Relaxed structures: CaBiS2F

In a sheet of CaBiS2F, a fraction x of the Ca atoms was replaced by Ba. Every composition used one cell of 20 atoms with 4 of these sites, and the atoms and the in-plane lattice relaxed.

A sheet of CaBiS2F, relaxed in PBE:
20
Lattice="-3.9364 3.9364 0 -3.9364 -3.9364 0 0 0 23.8175" pbc="T T F"
S -3.936 -1.968 6.276
S -3.936 1.968 6.276
Bi -5.905 0 6.818
Bi -1.968 0 6.818
S -5.905 0 9.337
S -1.968 0 9.337
Ca -3.936 -1.968 10.571
Ca -3.936 1.968 10.571
F -1.968 -1.968 11.909
F -3.936 0 11.909
F 0 0 11.909
F -1.968 1.968 11.909
Ca -5.905 0 13.247
Ca -1.968 0 13.247
S -3.936 -1.968 14.48
S -3.936 1.968 14.48
Bi -3.936 -1.968 16.999
Bi -3.936 1.968 16.999
S -5.905 0 17.541
S -1.968 0 17.541

A sheet of BaCa3Bi4S8F4, relaxed in PBE:
20
Lattice="-4.0021 4.0021 0 -4.0021 -4.0021 0 0 0 23.9968" pbc="T T F"
S -4.002 -2.001 6.321
S -4.002 2.001 6.276
Bi -6.003 0 6.771
Bi -2.001 0 6.771
S -6.003 0 9.274
S -2.001 0 9.274
Ba -4.002 -2.001 10.459
Ca -4.002 2.001 10.799
F -4.002 0.082 12.106
F -5.922 2.001 12.106
F -2.083 2.001 12.106
F -4.002 3.921 12.106
Ca -6.003 0 13.434
Ca -2.001 0 13.434
S -4.002 -2.001 14.597
S -4.002 2.001 14.669
Bi -4.002 -2.001 17.112
Bi -4.002 2.001 17.17
S -6.003 0 17.592
S -2.001 0 17.592

A sheet of BaCaBi2S4F2, unstable to distortion according to a learned potential, relaxed in PBE:
20
Lattice="-4.0667 4.0667 0 -4.0783 -4.0783 0 0 0 24.1604" pbc="T T F"
S -4.07 2.03 6.405
S -4.075 -2.042 6.487
Bi -2.036 -0.003 6.812
Bi -6.109 -0.009 6.85
S -6.109 -0.009 9.347
S -2.036 -0.003 9.299
Ba -4.075 -2.042 10.441
Ca -4.07 2.03 10.808
F -1.953 -1.953 12.08
F -0.086 -0.086 12.08
F -3.986 0.08 12.08
F -2.12 1.947 12.08
Ca -2.036 -0.003 13.353
Ba -6.109 -0.009 13.72
S -4.075 -2.042 14.813
S -4.07 2.03 14.862
Bi -4.075 -2.042 17.31
Bi -4.07 2.03 17.348
S -6.109 -0.009 17.673
S -2.036 -0.003 17.756

A sheet of Ba3CaBi4S8F4, unstable to distortion according to a learned potential, relaxed in PBE:
20
Lattice="-4.1131 4.1131 0 -4.1131 -4.1131 0 0 0 24.3241" pbc="T T F"
S -4.113 2.057 6.463
S -4.113 -2.057 6.572
Bi -6.17 0 6.851
Bi -2.057 0 6.851
S -6.17 0 9.335
S -2.057 0 9.335
Ba -4.113 -2.057 10.415
Ca -4.113 2.057 10.79
F -4.113 0.097 12.059
F -6.073 2.057 12.059
F -2.153 2.057 12.059
F -4.113 4.017 12.059
Ba -6.17 0 13.694
Ba -2.057 0 13.694
S -4.113 -2.057 15.038
S -4.113 2.057 15.078
Bi -4.113 -2.057 17.529
Bi -4.113 2.057 17.559
S -6.17 0 17.902
S -2.057 0 17.902

A sheet of BaBiS2F, relaxed in PBE:
20
Lattice="-4.1579 4.1579 0 -4.1579 -4.1579 0 0 0 24.4877" pbc="T T F"
S -4.158 -2.079 6.517
S -4.158 2.079 6.517
Bi -6.237 0 6.821
Bi -2.079 0 6.821
S -6.237 0 9.299
S -2.079 0 9.299
Ba -4.158 -2.079 10.616
Ba -4.158 2.079 10.616
F -2.079 -2.079 12.244
F -4.158 0 12.244
F 0 0 12.244
F -2.079 2.079 12.244
Ba -6.237 0 13.872
Ba -2.079 0 13.872
S -4.158 -2.079 15.189
S -4.158 2.079 15.189
Bi -4.158 -2.079 17.667
Bi -4.158 2.079 17.667
S -6.237 0 17.97
S -2.079 0 17.97
